Relaxed structures: Ni2AgSi

Films of Ni2AgSi with (110) faces were cut to different thicknesses. Each has the bulk's composition, and bare surfaces. Indices refer to the conventional cell of the ordered crystal (P4/mmm). The in-plane lattice was held at the bulk's, and all atoms relaxed.

Ni2AgSi (P4/mmm), relaxed in PBEsol:
{"group": "P4/mmm", "cell": {"a": 2.733, "c": 6.487}, "sites": [["Ag", "1d", 0.5, 0.5, 0.5], ["Ni", "2g", 0, 0, 0.2021], ["Si", "1c", 0.5, 0.5, 0]]}

The (110) surface of Ni2AgSi (P4/mmm), 3.9 Å film, relaxed in r2SCAN:
8
Lattice="6.589 0 0 0 3.8607 0 0 0 14.9328" pbc="T T F"
Si 0 0 6.382
Ag 3.295 0 6.477
Ni 1.272 1.93 6.63
Ni 5.317 1.93 6.63
Ni 1.272 0 8.303
Ni 5.317 0 8.303
Ag 3.295 1.93 8.456
Si 0 1.93 8.551

The (110) surface of Ni2AgSi (P4/mmm), 3.9 Å film, relaxed in PBEsol:
8
Lattice="6.4868 0 0 0 3.8655 0 0 0 14.9328" pbc="T T F"
Si 0 0 6.378
Ag 3.243 0 6.481
Ni 1.27 1.933 6.631
Ni 5.216 1.933 6.631
Ni 1.27 0 8.302
Ni 5.216 0 8.302
Ag 3.243 1.933 8.452
Si 0 1.933 8.555

The (110) surface of Ni2AgSi (P4/mmm), 5.8 Å film, relaxed in r2SCAN:
12
Lattice="6.589 0 0 0 3.8607 0 0 0 16.8657" pbc="T T F"
Ag 3.295 0 6.437
Si 0 0 6.454
Ni 1.271 1.93 6.61
Ni 5.318 1.93 6.61
Ni 1.355 0 8.433
Ni 5.234 0 8.433
Si 0 1.93 8.433
Ag 3.295 1.93 8.433
Ni 1.271 1.93 10.256
Ni 5.318 1.93 10.256
Si 0 0 10.411
Ag 3.295 0 10.428

The (110) surface of Ni2AgSi (P4/mmm), 5.8 Å film, relaxed in PBEsol:
12
Lattice="6.4868 0 0 0 3.8655 0 0 0 16.8657" pbc="T T F"
Si 0 0 6.439
Ag 3.243 0 6.449
Ni 1.272 1.933 6.607
Ni 5.214 1.933 6.607
Ni 1.341 0 8.433
Ni 5.146 0 8.433
Si 0 1.933 8.433
Ag 3.243 1.933 8.433
Ni 1.272 1.933 10.259
Ni 5.214 1.933 10.259
Si 0 0 10.427
Ag 3.243 0 10.417

The (110) surface of Ni2AgSi (P4/mmm), 7.7 Å film, relaxed in r2SCAN:
16
Lattice="6.589 0 0 0 3.8607 0 0 0 18.7985" pbc="T T F"
Si 0 0 6.429
Ag 3.295 0 6.42
Ni 1.249 1.93 6.635
Ni 5.34 1.93 6.635
Ni 1.349 0 8.428
Ni 5.24 0 8.428
Ag 3.295 1.93 8.394
Si 0 1.93 8.495
Si 0 0 10.303
Ag 3.295 0 10.404
Ni 1.349 1.93 10.371
Ni 5.24 1.93 10.371
Ni 1.249 0 12.164
Ni 5.34 0 12.164
Si 0 1.93 12.37
Ag 3.295 1.93 12.379

The (110) surface of Ni2AgSi (P4/mmm), 7.7 Å film, relaxed in PBEsol:
16
Lattice="6.4868 0 0 0 3.8655 0 0 0 18.7985" pbc="T T F"
Si 0 0 6.415
Ag 3.243 0 6.436
Ni 1.249 1.933 6.625
Ni 5.237 1.933 6.625
Ni 1.341 0 8.426
Ni 5.146 0 8.426
Ag 3.243 1.933 8.402
Si 0 1.933 8.488
Si 0 0 10.31
Ag 3.243 0 10.397
Ni 1.341 1.933 10.373
Ni 5.146 1.933 10.373
Ni 1.249 0 12.173
Ni 5.237 0 12.173
Si 0 1.933 12.384
Ag 3.243 1.933 12.362

The (110) surface of Ni2AgSi (P4/mmm), 9.7 Å film, relaxed in r2SCAN:
20
Lattice="6.589 0 0 0 3.8607 0 0 0 20.7314" pbc="T T F"
Si 0 0 6.435
Ag 3.295 0 6.4
Ni 1.253 1.93 6.637
Ni 5.336 1.93 6.637
Ni 1.334 0 8.447
Ni 5.255 0 8.447
Ag 3.295 1.93 8.374
Si 0 1.93 8.493
Si 0 0 10.366
Ag 3.295 0 10.366
Ni 1.354 1.93 10.366
Ni 5.236 1.93 10.366
Si 0 1.93 12.238
Ni 1.334 0 12.284
Ni 5.255 0 12.284
Ag 3.295 1.93 12.358
Ni 1.253 1.93 14.094
Ni 5.336 1.93 14.094
Si 0 0 14.296
Ag 3.295 0 14.332

The (110) surface of Ni2AgSi (P4/mmm), 9.7 Å film, relaxed in PBEsol:
20
Lattice="6.4868 0 0 0 3.8655 0 0 0 20.7314" pbc="T T F"
Si 0 0 6.423
Ag 3.243 0 6.422
Ni 1.255 1.933 6.627
Ni 5.232 1.933 6.627
Ni 1.327 0 8.441
Ni 5.16 0 8.441
Ag 3.243 1.933 8.385
Si 0 1.933 8.485
Si 0 0 10.366
Ag 3.243 0 10.366
Ni 1.347 1.933 10.366
Ni 5.14 1.933 10.366
Si 0 1.933 12.247
Ni 1.327 0 12.29
Ni 5.16 0 12.29
Ag 3.243 1.933 12.347
Ni 1.255 1.933 14.104
Ni 5.232 1.933 14.104
Si 0 0 14.309
Ag 3.243 0 14.309
